Computed properties of NbV2Al3 (C2/m)

This crystal was built from VAl (Cmmm) by replacing 33.3% of the V by Nb in an ordered pattern.

Method
The geometry is from r2SCAN (our DFT code, 500 eV cutoff) under symmetry constraints. Values from the hybrid HSE06 (our DFT code), PBEsol (our DFT code) and the machine-learned potential PET-OMat-S follow a separate relaxation.

Computing times, on virtual CPUs of a shared AMD EPYC server
Method | k-points | One run
r2SCAN (our DFT code) | 10×10×8 | 72 s on 1 CPU
r2SCAN (VASP) | 10×10×8 | not given
PBEsol (our DFT code) | 10×10×8 | 49 s on 1 CPU
SCAN+rVV10 (VASP) | 10×10×8 | not given
r2SCAN+SOC (our DFT code) | 10×10×8 | 76 s on 2 CPUs
HSE06 (our DFT code) | 8×8×7 | 76 s on 4 CPUs
PET-OMat-S | n/a | under 1 s on 1 CPU
One run is the wall time to compute the 6-atom cell from scratch, at fixed geometry with those k-points, plus any analysis of its bands, orbitals and charges, which differs between methods.

HSE06 tends to make a metal's bands too wide and its moments too large, so a GGA is often nearer to measurement. The density of states is a broadened average over interpolated bands, and can be 20% or more from the value at the Fermi level itself.

Properties
Property | r2SCAN | HSE06 | PBEsol | PET-OMat-S
Formation energy (eV/atom) | −0.304 | −0.341 | −0.235 | −0.243
Volume per atom (Å³) | 14.96 | 14.87 | 14.72 | 15.20
Bulk modulus (GPa) | n/a | 155 | 154 | 143
Density of states within 0.4 eV of E_F (states/eV per atom) | 0.62 | 0.46 | 0.66 | n/a
Shear modulus (GPa) | n/a | 62 | 69 | 55
Debye temperature from elasticity (K) | n/a | 472 | 497 | 447

It has no band gap in r2SCAN, and the states at the Fermi level are mainly V d and Nb d. It has none in HSE06 either. RPA@r2SCAN in the program VASP has no result, as it didn't converge within the allowed steps.

Stability
At 0 K, r2SCAN finds no imaginary vibration at the zone centre. Its r2SCAN energy of mixing from VAl and NbAl in the Cmmm structure is +5 meV/atom.

Structure
data_NbV2Al3
_symmetry_space_group_name_H-M 'C2/m'
_symmetry_Int_Tables_number 12
_cell_length_a 9.022
_cell_length_b 3.869
_cell_length_c 5.565
_cell_angle_alpha 90
_cell_angle_beta 112.45
_cell_angle_gamma 90
loop_
_atom_site_label
_atom_site_fract_x
_atom_site_fract_y
_atom_site_fract_z
Al1 0.336 0 0.172
Al2 0 0 0.5
Nb1 0 0 0
V1 0.323 0 0.6556